Relaxed structures: SrSe

Hydrostatic pressure was applied to SrSe. The atoms and the lattice relaxed at each pressure.

SrSe (Fm-3m), at 2 GPa, relaxed in PBEsol (VASP):
{"group": "Fm-3m", "cell": {"a": 6.121}, "sites": [["Se", "4b", 0, 0, 0.5], ["Sr", "4a", 0, 0, 0]]}

SrSe (Fm-3m), at 2 GPa, relaxed in PBE (GPAW):
{"group": "Fm-3m", "cell": {"a": 6.206}, "sites": [["Se", "4b", 0, 0, 0.5], ["Sr", "4a", 0, 0, 0]]}

SrSe (Fm-3m), at 4 GPa, relaxed in PBEsol (VASP):
{"group": "Fm-3m", "cell": {"a": 6.051}, "sites": [["Se", "4b", 0, 0, 0.5], ["Sr", "4a", 0, 0, 0]]}

SrSe (Fm-3m), at 4 GPa, relaxed in PBE (GPAW):
{"group": "Fm-3m", "cell": {"a": 6.13}, "sites": [["Se", "4b", 0, 0, 0.5], ["Sr", "4a", 0, 0, 0]]}

SrSe (Fm-3m), at 6 GPa, relaxed in PBEsol (VASP):
{"group": "Fm-3m", "cell": {"a": 5.99}, "sites": [["Se", "4b", 0, 0, 0.5], ["Sr", "4a", 0, 0, 0]]}

SrSe (Fm-3m), at 6 GPa, relaxed in PBE (GPAW):
{"group": "Fm-3m", "cell": {"a": 6.065}, "sites": [["Se", "4b", 0, 0, 0.5], ["Sr", "4a", 0, 0, 0]]}
